Relaxed structures: La3Co3Bi

Films of La3Co3Bi with (0001) faces were cut to different thicknesses. Each has the bulk's composition, and bare surfaces. Indices refer to the conventional cell of the ordered crystal (P63/m). The in-plane lattice was held at the bulk's, and all atoms relaxed.

La3Co3Bi (P63/m), spin-polarized, relaxed in PBEsol:
{"group": "P6_3/m", "cell": {"a": 9.504, "c": 4.233}, "sites": [["Bi", "2c", "1/3", "2/3", 0.25], ["Co", "6h", 0.0036, 0.8612, 0.25], ["La", "6h", 0.0606, 0.6856, 0.75]]}

The (0001) surface of La3Co3Bi (P63/m), 4.2 Å film, spin-polarized, relaxed in r2SCAN:
14
Lattice="9.6899 0 0 -4.845 8.3917 0 0 0 15.1163" pbc="T T F"
La 3.214 0.129 6.351
La 7.971 2.719 6.351
La 3.35 5.543 6.351
Co 1.224 0.624 6.562
Co 8.537 0.748 6.562
Co 4.773 7.019 6.562
Bi 0 5.594 7.172
Bi 4.845 2.797 7.945
Co 0.072 1.372 8.555
Co -3.692 7.643 8.555
Co 3.621 7.768 8.555
La 1.495 2.848 8.766
La -3.126 5.673 8.766
La 1.631 8.262 8.766

The (0001) surface of La3Co3Bi (P63/m), 4.2 Å film, spin-polarized, relaxed in PBEsol:
14
Lattice="9.5034 0 0 -4.7517 8.2302 0 0 0 15.1163" pbc="T T F"
La 3.186 0.185 6.389
La 7.75 2.667 6.389
La 3.319 5.379 6.389
Co 1.179 0.702 6.567
Co 8.306 0.67 6.567
Co 4.77 6.858 6.567
Bi 0 5.487 7.044
Bi 4.752 2.743 8.072
Co -0.019 1.372 8.549
Co 3.573 7.528 8.549
Co -3.554 7.56 8.549
La 1.433 2.852 8.727
La -2.998 5.564 8.727
La 1.566 8.045 8.727

The (0001) surface of La3Co3Bi (P63/m), 6.3 Å film, spin-polarized, relaxed in r2SCAN:
21
Lattice="9.6899 0 0 -4.845 8.3917 0 0 0 17.2326" pbc="T T F"
Bi 0 5.594 6.326
La 3.126 0.296 6.388
La 7.871 2.559 6.388
La 3.538 5.536 6.388
Co 8.45 0.593 6.662
Co 1.134 0.778 6.662
Co 4.952 7.021 6.662
Co -0.119 1.454 8.616
Bi 4.845 2.797 8.616
La 1.286 3.3 8.616
La -2.63 5.628 8.616
Co 3.645 7.561 8.616
Co -3.526 7.768 8.616
La 1.344 7.855 8.616
Co 8.45 0.593 10.571
Co 1.134 0.778 10.571
Co 4.952 7.021 10.571
La 3.126 0.296 10.844
La 7.871 2.559 10.844
La 3.538 5.536 10.844
Bi 0 5.594 10.906

The (0001) surface of La3Co3Bi (P63/m), 6.3 Å film, spin-polarized, relaxed in PBEsol:
21
Lattice="9.5034 0 0 -4.7517 8.2302 0 0 0 17.2326" pbc="T T F"
Bi 0 5.487 6.375
La 3.108 0.319 6.453
La 7.673 2.533 6.453
La 3.474 5.379 6.453
Co 8.239 0.533 6.647
Co 1.094 0.828 6.647
Co 4.922 6.869 6.647
Co -0.17 1.425 8.616
Bi 4.752 2.743 8.616
La 1.257 3.216 8.616
La -2.595 5.533 8.616
Co 3.603 7.371 8.616
Co -3.433 7.665 8.616
La 1.338 7.711 8.616
Co 8.239 0.533 10.585
Co 1.094 0.828 10.585
Co 4.922 6.869 10.585
La 3.108 0.319 10.78
La 7.673 2.533 10.78
La 3.474 5.379 10.78
Bi 0 5.487 10.858

The (0001) surface of La3Co3Bi (P63/m), 8.5 Å film, spin-polarized, relaxed in r2SCAN:
28
Lattice="9.6899 0 0 -4.845 8.3917 0 0 0 19.3489" pbc="T T F"
La 3.151 0.292 6.323
La 7.862 2.583 6.323
La 3.522 5.517 6.323
Bi 0 5.594 6.394
Co 8.482 0.64 6.711
Co 1.158 0.726 6.711
Co 4.895 7.026 6.711
Bi 4.845 2.797 8.173
La 1.217 3.232 8.648
La -2.654 5.721 8.648
La 1.437 7.83 8.648
Co -0.147 1.425 8.677
Co 3.684 7.552 8.677
Co -3.537 7.806 8.677
La 3.408 0.562 10.7
Co 8.382 0.586 10.672
Co 1.161 0.84 10.672
La 7.499 2.67 10.7
La 3.628 5.159 10.7
Co 4.992 6.966 10.672
Bi 0 5.594 11.175
Co -0.05 1.366 12.638
Co 3.687 7.666 12.638
Co -3.637 7.752 12.638
Bi 4.845 2.797 12.955
La 1.323 2.875 13.026
La -3.017 5.809 13.026
La 1.694 8.1 13.026

The (0001) surface of La3Co3Bi (P63/m), 8.5 Å film, spin-polarized, relaxed in PBEsol:
28
Lattice="9.5034 0 0 -4.7517 8.2302 0 0 0 19.3489" pbc="T T F"
La 3.098 0.288 6.418
La 7.705 2.539 6.418
La 3.452 5.403 6.418
Bi 0 5.487 6.432
Co 8.247 0.528 6.68
Co 1.086 0.824 6.68
Co 4.922 6.878 6.68
Bi 4.752 2.743 8.249
Co -0.218 1.396 8.668
La 1.219 3.145 8.655
La -2.638 5.602 8.655
Co 3.651 7.344 8.668
Co -3.434 7.72 8.668
La 1.419 7.714 8.655
La 3.333 0.516 10.694
Co 8.186 0.51 10.681
Co 1.1 0.886 10.681
La 7.39 2.628 10.694
La 3.532 5.085 10.694
Co 4.969 6.834 10.681
Bi 0 5.487 11.099
Co -0.17 1.352 12.669
Co 3.666 7.407 12.669
Co -3.496 7.702 12.669
Bi 4.752 2.743 12.917
La 1.3 2.827 12.931
La -2.953 5.691 12.931
La 1.653 7.942 12.931

The (0001) surface of La3Co3Bi (P63/m), 10.6 Å film, spin-polarized, relaxed in r2SCAN:
35
Lattice="9.6899 0 0 -4.845 8.3917 0 0 0 21.4651" pbc="T T F"
Bi 0 5.594 6.174
La 2.979 0.358 6.274
La 7.89 2.401 6.274
La 3.666 5.632 6.274
Co 8.345 0.267 6.837
Co 0.904 1.031 6.837
Co 5.286 7.094 6.837
Bi 4.845 2.797 8.136
La 1.312 3.351 8.407
La -2.599 5.58 8.407
La 1.287 7.852 8.407
Co 1.417 0.06 8.893
Co 8.929 1.198 8.893
Co 4.188 7.134 8.893
La 3.507 0.505 10.733
Co 0.588 1.344 10.733
La 7.499 2.785 10.733
La 3.529 5.102 10.733
Bi 0 5.594 10.733
Co -3.976 7.21 10.733
Co 3.387 8.23 10.733
Co 1.417 0.06 12.572
Co 8.929 1.198 12.572
Co 4.188 7.134 12.572
La 1.312 3.351 13.058
La -2.599 5.58 13.058
La 1.287 7.852 13.058
Bi 4.845 2.797 13.329
Co 8.345 0.267 14.628
Co 0.904 1.031 14.628
Co 5.286 7.094 14.628
La 2.979 0.358 15.191
La 7.89 2.401 15.191
La 3.666 5.632 15.191
Bi 0 5.594 15.291

The (0001) surface of La3Co3Bi (P63/m), 10.6 Å film, spin-polarized, relaxed in PBEsol:
35
Lattice="9.5034 0 0 -4.7517 8.2302 0 0 0 21.4651" pbc="T T F"
Bi 0 5.487 6.427
La 3.021 0.341 6.509
La 7.698 2.446 6.509
La 3.536 5.443 6.509
Co 8.197 0.369 6.776
Co 0.973 0.946 6.776
Co 5.085 6.915 6.776
Bi 4.752 2.743 8.31
La 1.274 3.187 8.642
La -2.628 5.534 8.642
La 1.355 7.74 8.642
Co -0.49 1.309 8.779
Co 3.864 7.151 8.779
Co -3.373 8 8.779
Co 8.102 0.091 10.733
La 3.29 0.496 10.733
Co 0.78 1.168 10.733
La 7.429 2.602 10.733
La 3.536 5.133 10.733
Bi 0 5.487 10.733
Co 5.374 6.97 10.733
Co -0.49 1.309 12.686
Co 3.864 7.151 12.686
Co -3.373 8 12.686
La 1.274 3.187 12.823
La -2.628 5.534 12.823
La 1.355 7.74 12.823
Bi 4.752 2.743 13.155
Co 8.197 0.369 14.689
Co 0.973 0.946 14.689
Co 5.085 6.915 14.689
La 3.021 0.341 14.956
La 7.698 2.446 14.956
La 3.536 5.443 14.956
Bi 0 5.487 15.038
